Relaxed structures: Cu3AsS4

In Cu3AsS4, one S atom in 16 was replaced by P, Cl or Se. All runs used one cell of 32 atoms, in which the atoms and the lattice relaxed.

P substituting for S in Cu3AsS4 (P-43m), 1 in 16, relaxed in r2SCAN (VASP):
{"group": "R3m", "cell": {"a": 14.846, "c": 9.124}, "sites": [["As", "3a", 0, 0, 0.012], ["As", "9b", 0, 0.5, 0.0018], ["Cu", "9b", 0.0821, 0.1642, 0.6671], ["Cu", "9b", 0.1664, 0.0832, 0.3293], ["Cu", "18c", 0.0001, 0.2493, 0.9994], ["P", "3a", 0, 0, 0.2626], ["S", "9b", 0.0014, 0.5007, 0.2535], ["S", "9b", 0.0828, 0.1656, 0.9155], ["S", "9b", 0.167, 0.0835, 0.5796], ["S", "18c", 0.0831, 0.4149, 0.9148]]}

P substituting for S in Cu3AsS4 (P-43m), 1 in 16, relaxed in PBEsol (VASP):
{"group": "R3m", "cell": {"a": 14.759, "c": 9.08}, "sites": [["As", "3a", 0, 0, 0.0127], ["As", "9b", 0.0001, 0.5, 0.0023], ["Cu", "9b", 0.0821, 0.1642, 0.6669], ["Cu", "9b", 0.1678, 0.0839, 0.3299], ["Cu", "18c", 0.0002, 0.2491, 0.9991], ["P", "3a", 0, 0, 0.2663], ["S", "9b", 0.0014, 0.5007, 0.2579], ["S", "9b", 0.0837, 0.1674, 0.9143], ["S", "9b", 0.1646, 0.0823, 0.5782], ["S", "18c", 0.0841, 0.4137, 0.913]]}

Cl substituting for S in Cu3AsS4 (P-43m), 1 in 16, relaxed in r2SCAN (VASP):
{"group": "R3m", "cell": {"a": 14.779, "c": 9.328}, "sites": [["As", "3a", 0, 0, 0.0027], ["As", "9b", 0.0032, 0.5016, 0.0019], ["Cl", "3a", 0, 0, 0.3324], ["Cu", "9b", 0.0831, 0.1663, 0.6633], ["Cu", "9b", 0.1844, 0.0922, 0.3427], ["Cu", "18c", 0.0013, 0.2486, 0.9953], ["S", "9b", 0.0008, 0.5004, 0.2481], ["S", "9b", 0.0825, 0.165, 0.9042], ["S", "9b", 0.1721, 0.086, 0.586], ["S", "18c", 0.0841, 0.4165, 0.9091]]}

Cl substituting for S in Cu3AsS4 (P-43m), 1 in 16, relaxed in PBEsol (VASP):
{"group": "R3m", "cell": {"a": 14.693, "c": 9.265}, "sites": [["As", "3a", 0, 0, 0.004], ["As", "9b", 0.0031, 0.5016, 0.0026], ["Cl", "3a", 0, 0, 0.3269], ["Cu", "9b", 0.0831, 0.1663, 0.6627], ["Cu", "9b", 0.1836, 0.0918, 0.3429], ["Cu", "18c", 0.0016, 0.249, 0.9955], ["S", "9b", 0, 0.5, 0.2533], ["S", "9b", 0.0832, 0.1663, 0.904], ["S", "9b", 0.1692, 0.0846, 0.5848], ["S", "18c", 0.0849, 0.4152, 0.9075]]}

Se substituting for S in Cu3AsS4 (P-43m), 1 in 16, relaxed in r2SCAN (VASP):
{"group": "R3m", "cell": {"a": 14.906, "c": 9.157}, "sites": [["As", "3a", 0, 0, 0.9947], ["As", "9b", 0.0007, 0.5003, 0.0011], ["Cu", "9b", 0.0835, 0.167, 0.6649], ["Cu", "9b", 0.1766, 0.0883, 0.3382], ["Cu", "18c", 0.0847, 0.4178, 0.6664], ["S", "9b", 0.0001, 0.5, 0.2518], ["S", "9b", 0.084, 0.1679, 0.9133], ["S", "9b", 0.1667, 0.0834, 0.5841], ["S", "18c", 0.0824, 0.4142, 0.9146], ["Se", "3a", 0, 0, 0.259]]}

Se substituting for S in Cu3AsS4 (P-43m), 1 in 16, relaxed in PBEsol (VASP):
{"group": "R3m", "cell": {"a": 14.828, "c": 9.111}, "sites": [["As", "3a", 0, 0, 0.9944], ["As", "9b", 0.0007, 0.5004, 0.0012], ["Cu", "9b", 0.0834, 0.1668, 0.6653], ["Cu", "9b", 0.1765, 0.0883, 0.3383], ["Cu", "18c", 0.0846, 0.4176, 0.6662], ["S", "9b", 0.0001, 0.5001, 0.2556], ["S", "9b", 0.0852, 0.1704, 0.9124], ["S", "9b", 0.1643, 0.0821, 0.5831], ["S", "18c", 0.0836, 0.413, 0.9131], ["Se", "3a", 0, 0, 0.2619]]}
